Crystal record: Sn4S6TeSe (Pm)

Sn4S6TeSe was derived from Sn2S3Se (Pm; itself made from SnS2 by substitution) by replacing 50% of the Se by Te in an ordered pattern.

Method
PBE+D3(BJ): plane-wave DFT, gave the structure

Computing times, on virtual CPUs of a shared Intel Xeon (Granite Rapids) server
Method | k-points | One run
PBE+D3(BJ) | 5×9×3 | 3.3 min on 1 CPU
r2SCAN | 5×9×3 | 4.9 min on 1 CPU
One run is the wall time to compute the 12-atom cell from scratch, at fixed geometry with those k-points, plus any analysis of its bands, orbitals and charges, which differs between methods.

The density of states is a broadened average over interpolated bands, and can be 20% or more from the value at the Fermi level itself. The formation energy's elemental references include the S8 molecule.

Structure
The crystal is monoclinic (Pm). Its primitive cell in extended XYZ format, in Å:
12
Lattice="6.5009 0 -0.0607 0 3.7062 0 -0.113 0 12.0696" pbc="T T T"
S 4.328 0 2.892
S 5.291 1.853 9.207
S 6.416 0 0.103
S 0.029 0 5.858
S 1.104 1.853 2.931
S 3.238 1.853 0.071
Te 1.974 0 8.797
Se 3.312 1.853 6.009
Sn 5.451 1.853 4.331
Sn 4.187 0 10.635
Sn 2.178 0 4.388
Sn 0.877 1.853 10.796

Properties
Formation energy (eV/atom): PBE+D3(BJ) gives −0.441
Volume per atom (Å³): PBE+D3(BJ) gives 24.23
Density of states within 0.4 eV of E_F (states/eV per atom): PBE+D3(BJ) gives 0.12

It has no band gap in PBE+D3(BJ), and the states at the Fermi level are mainly Te p, S p and Sn s.